Trigonal B2Al5As4Bi3 from first principles

B2Al5As4Bi3 was modelled from Ga2Al5As4Sb3 (R3m; itself made from AlAs by substitution) by replacing Ga by B, then replacing Sb by Bi.

The geometry is from r2SCAN (VASP, 520 eV cutoff) under symmetry constraints. Values from PBEsol (VASP) and the machine-learned potential PET-OMat-S follow a separate relaxation.

Computing times, on virtual CPUs of a shared Intel Xeon server
Method | k-points | One run
r2SCAN (VASP) | 9×9×9 | 8.6 min on 16 CPUs
PBEsol (VASP) | 9×9×9 | 3.5 min on 8 CPUs
OFR2 (VASP) | 9×9×9 | 6.9 min on 6 CPUs
PET-OMat-S | n/a | under 1 s on 1 CPU
One run is the wall time to compute the 14-atom cell from scratch, at fixed geometry with those k-points, plus any analysis of its bands, orbitals and charges, which differs between methods.

The density of states is a broadened average over interpolated bands, and can be 20% or more from the value at the Fermi level itself.

The crystal is trigonal (R3m). Its primitive cell in POSCAR format:
B2Al5As4Bi3
1.0
2.0233 3.5045 0
-2.0233 3.5045 0
0 -2.3364 23.4916
Al B As Bi
5 2 4 3
Direct
0.2896 0.2896 0.8689
0.8549 0.8549 0.5648
0.1418 0.1418 0.4255
0.4288 0.4288 0.2865
0.716 0.716 0.1479
0.9987 0.9987 0.9961
0.572 0.572 0.716
0.3243 0.3243 0.9729
0.1768 0.1768 0.5304
0.4638 0.4638 0.3913
0.7508 0.7508 0.2523
0.6056 0.6056 0.8167
0.8944 0.8944 0.6831
0.0325 0.0325 0.0975

At 0 K, PET-OMat-S finds no imaginary vibration in a supercell of 56 atoms. In r2SCAN it is unstable against its elements.

Property | Method and value
Formation energy (eV/atom) | r2SCAN gives 0.042, PBEsol gives 0.159, PET-OMat-S gives 0.142
Volume per atom (Å³) | r2SCAN gives 23.80, PBEsol gives 23.58, PET-OMat-S gives 24.44
Bulk modulus (GPa) | PET-OMat-S gives 58
Density of states within 0.4 eV of E_F (states/eV per atom) | r2SCAN gives 0.10, PBEsol gives 0.15

It has no band gap in r2SCAN.